Relaxed structures: Zr3N2

Hydrostatic pressure was applied to Zr3N2. The atoms and the lattice relaxed at each pressure.

Zr3N2 (R-3m), relaxed in AM05 (VASP):
{"group": "R-3m", "cell": {"a": 3.239, "c": 23.415}, "sites": [["N", "6c", 0, 0, 0.3895], ["Zr", "3a", 0, 0, 0], ["Zr", "6c", 0, 0, 0.2229]]}

Zr3N2 (R-3m), relaxed in SCAN+rVV10 (VASP):
{"group": "R-3m", "cell": {"a": 3.258, "c": 23.595}, "sites": [["N", "6c", 0, 0, 0.3887], ["Zr", "3a", 0, 0, 0], ["Zr", "6c", 0, 0, 0.2222]]}

Zr3N2 (R-3m), relaxed in r2SCAN+SOC (our DFT code):
{"group": "R-3m", "cell": {"a": 3.265, "c": 23.654}, "sites": [["N", "6c", 0, 0, 0.3884], ["Zr", "3a", 0, 0, 0], ["Zr", "6c", 0, 0, 0.2222]]}

Zr3N2 (R-3m), relaxed in HISS (our DFT code):
{"group": "R-3m", "cell": {"a": 3.244, "c": 23.569}, "sites": [["N", "6c", 0, 0, 0.3877], ["Zr", "3a", 0, 0, 0], ["Zr", "6c", 0, 0, 0.2218]]}

Zr3N2 (R-3m), relaxed in vdW-DF-cx (SIESTA):
{"group": "R-3m", "cell": {"a": 3.247, "c": 23.531}, "sites": [["N", "6c", 0, 0, 0.3893], ["Zr", "3a", 0, 0, 0], ["Zr", "6c", 0, 0, 0.2222]]}

Zr3N2 (R-3m), at 1.5 GPa, relaxed in r2SCAN (our DFT code):
{"group": "R-3m", "cell": {"a": 3.256, "c": 23.6}, "sites": [["N", "6c", 0, 0, 0.3885], ["Zr", "3a", 0, 0, 0], ["Zr", "6c", 0, 0, 0.222]]}

Zr3N2 (R-3m), at 1.5 GPa, relaxed in PBEsol (our DFT code):
{"group": "R-3m", "cell": {"a": 3.232, "c": 23.36}, "sites": [["N", "6c", 0, 0, 0.3896], ["Zr", "3a", 0, 0, 0], ["Zr", "6c", 0, 0, 0.2227]]}

Zr3N2 (R-3m), at 1.5 GPa, relaxed in AM05 (VASP):
{"group": "R-3m", "cell": {"a": 3.23, "c": 23.358}, "sites": [["N", "6c", 0, 0, 0.3895], ["Zr", "3a", 0, 0, 0], ["Zr", "6c", 0, 0, 0.2228]]}

Zr3N2 (R-3m), at 1.5 GPa, relaxed in SCAN+rVV10 (VASP):
{"group": "R-3m", "cell": {"a": 3.25, "c": 23.539}, "sites": [["N", "6c", 0, 0, 0.3887], ["Zr", "3a", 0, 0, 0], ["Zr", "6c", 0, 0, 0.222]]}

Zr3N2 (R-3m), at 1.5 GPa, relaxed in r2SCAN+SOC (our DFT code):
{"group": "R-3m", "cell": {"a": 3.256, "c": 23.596}, "sites": [["N", "6c", 0, 0, 0.3885], ["Zr", "3a", 0, 0, 0], ["Zr", "6c", 0, 0, 0.222]]}

Zr3N2 (R-3m), at 1.5 GPa, relaxed in HSE06 (our DFT code):
{"group": "R-3m", "cell": {"a": 3.243, "c": 23.5}, "sites": [["N", "6c", 0, 0, 0.3884], ["Zr", "3a", 0, 0, 0], ["Zr", "6c", 0, 0, 0.2221]]}

Zr3N2 (R-3m), at 1.5 GPa, relaxed in vdW-DF-cx (SIESTA):
{"group": "R-3m", "cell": {"a": 3.239, "c": 23.473}, "sites": [["N", "6c", 0, 0, 0.3893], ["Zr", "3a", 0, 0, 0], ["Zr", "6c", 0, 0, 0.222]]}

Zr3N2 (R-3m), at 3 GPa, relaxed in r2SCAN (our DFT code):
{"group": "R-3m", "cell": {"a": 3.248, "c": 23.545}, "sites": [["N", "6c", 0, 0, 0.3885], ["Zr", "3a", 0, 0, 0], ["Zr", "6c", 0, 0, 0.2219]]}

Zr3N2 (R-3m), at 3 GPa, relaxed in PBEsol (our DFT code):
{"group": "R-3m", "cell": {"a": 3.224, "c": 23.305}, "sites": [["N", "6c", 0, 0, 0.3896], ["Zr", "3a", 0, 0, 0], ["Zr", "6c", 0, 0, 0.2226]]}

Zr3N2 (R-3m), at 3 GPa, relaxed in AM05 (VASP):
{"group": "R-3m", "cell": {"a": 3.222, "c": 23.302}, "sites": [["N", "6c", 0, 0, 0.3896], ["Zr", "3a", 0, 0, 0], ["Zr", "6c", 0, 0, 0.2226]]}

Zr3N2 (R-3m), at 3 GPa, relaxed in SCAN+rVV10 (VASP):
{"group": "R-3m", "cell": {"a": 3.242, "c": 23.484}, "sites": [["N", "6c", 0, 0, 0.3887], ["Zr", "3a", 0, 0, 0], ["Zr", "6c", 0, 0, 0.2219]]}

Zr3N2 (R-3m), at 3 GPa, relaxed in r2SCAN+SOC (our DFT code):
{"group": "R-3m", "cell": {"a": 3.248, "c": 23.54}, "sites": [["N", "6c", 0, 0, 0.3885], ["Zr", "3a", 0, 0, 0], ["Zr", "6c", 0, 0, 0.2219]]}

Zr3N2 (R-3m), at 3 GPa, relaxed in HSE06 (our DFT code):
{"group": "R-3m", "cell": {"a": 3.235, "c": 23.446}, "sites": [["N", "6c", 0, 0, 0.3884], ["Zr", "3a", 0, 0, 0], ["Zr", "6c", 0, 0, 0.222]]}

Zr3N2 (R-3m), at 3 GPa, relaxed in vdW-DF-cx (SIESTA):
{"group": "R-3m", "cell": {"a": 3.231, "c": 23.416}, "sites": [["N", "6c", 0, 0, 0.3894], ["Zr", "3a", 0, 0, 0], ["Zr", "6c", 0, 0, 0.2219]]}

Zr3N2 (R-3m), at 4.5 GPa, relaxed in r2SCAN (our DFT code):
{"group": "R-3m", "cell": {"a": 3.241, "c": 23.49}, "sites": [["N", "6c", 0, 0, 0.3886], ["Zr", "3a", 0, 0, 0], ["Zr", "6c", 0, 0, 0.2218]]}

Zr3N2 (R-3m), at 4.5 GPa, relaxed in PBEsol (our DFT code):
{"group": "R-3m", "cell": {"a": 3.216, "c": 23.252}, "sites": [["N", "6c", 0, 0, 0.3896], ["Zr", "3a", 0, 0, 0], ["Zr", "6c", 0, 0, 0.2224]]}

Zr3N2 (R-3m), at 4.5 GPa, relaxed in AM05 (VASP):
{"group": "R-3m", "cell": {"a": 3.214, "c": 23.249}, "sites": [["N", "6c", 0, 0, 0.3896], ["Zr", "3a", 0, 0, 0], ["Zr", "6c", 0, 0, 0.2225]]}

Zr3N2 (R-3m), at 4.5 GPa, relaxed in SCAN+rVV10 (VASP):
{"group": "R-3m", "cell": {"a": 3.234, "c": 23.431}, "sites": [["N", "6c", 0, 0, 0.3888], ["Zr", "3a", 0, 0, 0], ["Zr", "6c", 0, 0, 0.2218]]}

Zr3N2 (R-3m), at 4.5 GPa, relaxed in r2SCAN+SOC (our DFT code):
{"group": "R-3m", "cell": {"a": 3.241, "c": 23.486}, "sites": [["N", "6c", 0, 0, 0.3886], ["Zr", "3a", 0, 0, 0], ["Zr", "6c", 0, 0, 0.2218]]}

Zr3N2 (R-3m), at 4.5 GPa, relaxed in HSE06 (our DFT code):
{"group": "R-3m", "cell": {"a": 3.228, "c": 23.394}, "sites": [["N", "6c", 0, 0, 0.3885], ["Zr", "3a", 0, 0, 0], ["Zr", "6c", 0, 0, 0.2219]]}

Zr3N2 (R-3m), at 4.5 GPa, relaxed in HISS (our DFT code):
{"group": "R-3m", "cell": {"a": 3.223, "c": 23.411}, "sites": [["N", "6c", 0, 0, 0.3878], ["Zr", "3a", 0, 0, 0], ["Zr", "6c", 0, 0, 0.2216]]}

Zr3N2 (R-3m), at 4.5 GPa, relaxed in vdW-DF-cx (SIESTA):
{"group": "R-3m", "cell": {"a": 3.223, "c": 23.36}, "sites": [["N", "6c", 0, 0, 0.3894], ["Zr", "3a", 0, 0, 0], ["Zr", "6c", 0, 0, 0.2218]]}
